Crystal record: ReSTe (Cm)

ReSTe was derived from WSTe (Cm; itself made from WS2 by substitution) by replacing W by Re.

Method
Structure relaxed by r2SCAN+rVV10 in our DFT code. Also run on that structure: the hybrid HSE06 (our DFT code) and rev-vdW-DF2 (VASP). Relaxed separately: rVV10 (our DFT code).

Computing times, on virtual CPUs of a shared AMD EPYC server
Method | k-points | One run
r2SCAN+rVV10 (our DFT code) | 9×6×9 | 3.4 min on 2 CPUs
r2SCAN+rVV10 (VASP) | 9×6×9 | not given
rVV10 (our DFT code) | 9×6×9 | 2.4 min on 2 CPUs
rev-vdW-DF2 (VASP) | 9×6×9 | not given
r2SCAN (our DFT code) | 9×6×9 | 2.5 min on 2 CPUs
TASK (VASP) | 9×6×9 | not given
HSE06 (our DFT code) | 9×6×9 | 2.8 min on 16 CPUs
One run is the wall time to compute the 12-atom cell from scratch, at fixed geometry with those k-points, plus any analysis of its bands, orbitals and charges, which differs between methods.

A machine-learned potential finds that this structure, once disturbed, distorts and gains at least 9 meV per atom. The formation energy's elemental references include the S8 molecule. HSE06 tends to make a metal's bands too wide and its moments too large, so a GGA is often nearer to measurement. The density of states is a broadened average over interpolated bands, and can be 20% or more from the value at the Fermi level itself.

Properties
Formation energy (eV/atom): r2SCAN+rVV10 gives −0.213, rVV10 gives −0.127
Volume per atom (Å³): r2SCAN+rVV10 gives 21.58, rVV10 gives 22.30
Density of states within 0.4 eV of E_F (states/eV per atom): r2SCAN+rVV10 gives 0.29, HSE06 gives 0.19, rVV10 gives 0.40, rev-vdW-DF2 gives 0.35

It has no band gap in r2SCAN+rVV10, and the states at the Fermi level are mainly Re d. It has none in HSE06 either.

Structure
data_ReSTe
_symmetry_space_group_name_H-M 'Cm'
_symmetry_Int_Tables_number 8
_cell_length_a 26.996
_cell_length_b 3.186
_cell_length_c 6.133
_cell_angle_alpha 90
_cell_angle_beta 100.97
_cell_angle_gamma 90
loop_
_atom_site_label
_atom_site_fract_x
_atom_site_fract_y
_atom_site_fract_z
S1 0.9293 0 0.5748
S2 0.3238 0 0.9945
S3 0.5563 0 0.8962
S4 0.4413 0 0.1
Te1 0.8179 0 0.4807
Te2 0.0574 0 0.4135
Te3 0.1769 0 0.5205
Te4 0.6976 0 0.0237
Re1 0.6181 0 0.2205
Re2 0.3828 0 0.7586
Re3 0.1169 0 0.8365
Re4 0.8818 0 0.1805